AgAu2AsS4 (Pmn21)

This crystal was modelled from AgCu2PS4 (Pmn21) by replacing P by As, then replacing Cu by Au.

We optimised the atoms and lattice with plane-wave r2SCAN in VASP, keeping the symmetry. We then ran the hybrid HSE06 (VASP) on the result. For comparison we relaxed it with PBEsol (GPAW).

Computing times, on virtual CPUs of a shared Intel Xeon server
Method | k-points | One run
r2SCAN (VASP) | 4×5×5 | not given
r2SCAN (GPAW) | 4×5×5 | 20 min on 8 CPUs
PBEsol (GPAW) | 4×5×5 | 2.9 min on 6 CPUs
MS1 (VASP) | 4×5×5 | not given
B1WC (VASP) | 2×3×3 | not given
HSE06 (VASP) | 2×3×3 | not given
One run is the wall time to compute the 16-atom cell from scratch, at fixed geometry with those k-points, plus any analysis of its bands, orbitals and charges, which differs between methods.

A machine-learned potential finds that this structure, once disturbed, distorts and gains at least 22 meV per atom. The formation energy's elemental references include the S8 molecule.

The crystal is orthorhombic (Pmn21). Its primitive cell in extended XYZ format, in Å:
16
Lattice="7.8824 0 0 0 7.1446 0 0 0 6.6098" pbc="T T T"
As 0 1.476 3.209
As 3.941 5.668 6.514
S 0 6.528 2.267
S 3.941 0.617 5.572
S 0 1.587 5.352
S 3.941 5.558 2.047
S 1.813 2.51 2.513
S 2.128 4.634 5.818
S 6.069 2.51 2.513
S 5.754 4.634 5.818
Au 1.503 5.524 3.789
Au 2.438 1.62 0.484
Au 6.379 5.524 3.789
Au 5.445 1.62 0.484
Ag 0 6.337 6.258
Ag 3.941 0.808 2.953

As has 4 S at 2.15 to 2.30 Å.

Property | r2SCAN | HSE06 | PBEsol
Band gap (eV) | 1.04 | 1.73 | 0.00
Formation energy (eV/atom) | −0.048 | n/a | 0.019
Volume per atom (Å³) | 23.27 | n/a | 21.47
Harmonic-mean electron mass (m_e) | 0.851 | n/a | n/a

In r2SCAN the gap is indirect; the valence edge is mainly S p and Au d; the conduction edge is mainly S p and As s.

At 0 K, the machine-learned potential MACE-MPA-0 finds no imaginary vibration in a supercell of 32 atoms.